Crystal record: V2TiZr2N5 (R3m)

This crystal was built from Cr2TiZr2N5 (R3m; itself made from ZrN by substitution) by replacing Cr by V.

Method
VASP relaxed the cell in r2SCAN, with PBE PAW potentials (N, Ti_sv, V_sv, Zr_sv), a 520 eV cutoff, Gaussian smearing of 0.1 eV. A copy was also relaxed with PBEsol (Quantum ESPRESSO) and the machine-learned potential MACE-MPA-0.

Computing times, on virtual CPUs of a shared Intel Xeon server
Method | k-points | One run
r2SCAN (VASP) | 12×12×12 | not given
PBEsol (Quantum ESPRESSO) | 12×12×12 | 6.3 min on 16 CPUs
SCAN+rVV10 (VASP) | 12×12×12 | not given
MACE-MPA-0 | n/a | under 1 s on 1 CPU
One run is the wall time to compute the 10-atom cell from scratch, at fixed geometry with those k-points, plus any analysis of its bands, orbitals and charges, which differs between methods.

The density of states is a broadened average over interpolated bands, and can be 20% or more from the value at the Fermi level itself.

Structure
The crystal is trigonal (R3m). Its primitive cell in JSON:
{"lattice_angstrom": [[1.5459, 2.6776, 0.0], [-1.5459, 2.6776, 0.0], [0.0, -1.7851, 12.3267]], "species": ["N", "N", "N", "N", "N", "Ti", "V", "V", "Zr", "Zr"], "fractional": [[0.9965, 0.9965, 0.9896], [0.5991, 0.5991, 0.7974], [0.2036, 0.2036, 0.6109], [0.7983, 0.7983, 0.395], [0.403, 0.403, 0.2089], [0.2961, 0.2961, 0.8884], [0.9018, 0.9018, 0.7054], [0.1001, 0.1001, 0.3003], [0.5008, 0.5008, 0.5024], [0.7006, 0.7006, 0.1018]]}

Properties
Property | r2SCAN | PBEsol | MACE-MPA-0
Formation energy (eV/atom) | −1.598 | −1.593 | −1.400
Volume per atom (Å³) | 10.20 | 9.93 | 10.24
Bulk modulus (GPa) | n/a | n/a | 231
Density of states at E_F (states/eV per atom) | 0.51 | 0.50 | n/a

It has no band gap in r2SCAN, and the states at the Fermi level are mainly V d.

Stability
At 0 K, MACE-MPA-0 finds it unstable, with imaginary vibration in a supercell of 40 atoms (down to 99i cm⁻¹).